MnBiO (R-3m)

This crystal was derived from FeBiO (R-3m) by replacing Fe by Mn.

Method
The geometry is from r2SCAN (VASP, 520 eV cutoff) under symmetry constraints. Single-point runs followed with GAM (VASP). Values from PBEsol (VASP) and the machine-learned potential SevenNet-0 follow a separate relaxation.

Computing times, on virtual CPUs of a shared Intel Xeon server
Method | k-points | One run
r2SCAN (VASP) | 11×11×11 | not given
PBEsol (VASP) | 11×11×11 | not given
GAM (VASP) | 11×11×11 | not given
SevenNet-0 | n/a | under 1 s on 1 CPU
PBEsol+DMFT (w2dynamics) | 12×12×12 | 7.5 min on 8 CPUs
One run is the wall time to compute the 6-atom cell from scratch, at fixed geometry with those k-points, plus any analysis of its bands, orbitals and charges, which differs between methods. DMFT's k-points and times are for primitive cells, which can have fewer atoms, and one run covers its bands and all the iterations of its loop.

A machine-learned potential finds that this structure, once disturbed, distorts and gains at least 39 meV per atom. The formation energy's elemental references include antiferromagnetic fcc Mn. GAM is a nonseparable gradient functional of the Minnesota family, made for molecules, including those with transition metals. The density of states is a broadened average over interpolated bands, and can be 20% or more from the value at the Fermi level itself. The spins were started parallel, and another order may lie lower.

Structure
data_MnBiO
_symmetry_space_group_name_H-M 'R-3m'
_symmetry_Int_Tables_number 166
_cell_length_a 3.393
_cell_length_b 3.393
_cell_length_c 34.27
_cell_angle_alpha 90
_cell_angle_beta 90
_cell_angle_gamma 120
loop_
_atom_site_label
_atom_site_fract_x
_atom_site_fract_y
_atom_site_fract_z
O1 0 0 0.3615
Mn1 0 0 0.2961
Bi1 0 0 0.115

Properties
Formation energy (eV/atom): r2SCAN gives −1.046, PBEsol gives −0.744
Spin moment per atom (μB): r2SCAN gives 1.33, PBEsol gives 1.29, GAM gives 1.43
Volume per atom (Å³): r2SCAN gives 18.98, PBEsol gives 17.58, SevenNet-0 gives 20.29
Density of states at E_F (states/eV per atom): r2SCAN gives 0.42, PBEsol gives 0.45, GAM gives 0.61

It has no band gap in r2SCAN, and the states at the Fermi level are mainly Bi p and Mn d. Dynamical mean-field theory (PBEsol+DMFT in w2dynamics; U = 6.8 eV and J = 0.76 eV on Mn d; a static U of 8 eV on O p) describes the paramagnet at 600 K. Such results depend on U and J, and some true Mott insulators stay metals. The paramagnet is a metal whose carriers scatter off the localised d electrons of Mn, so no mass enhancement is given. It has unscreened d moments of up to 4.7 μB.

Stability
At 0 K, SevenNet-0 finds a vibration that is very soft or unstable.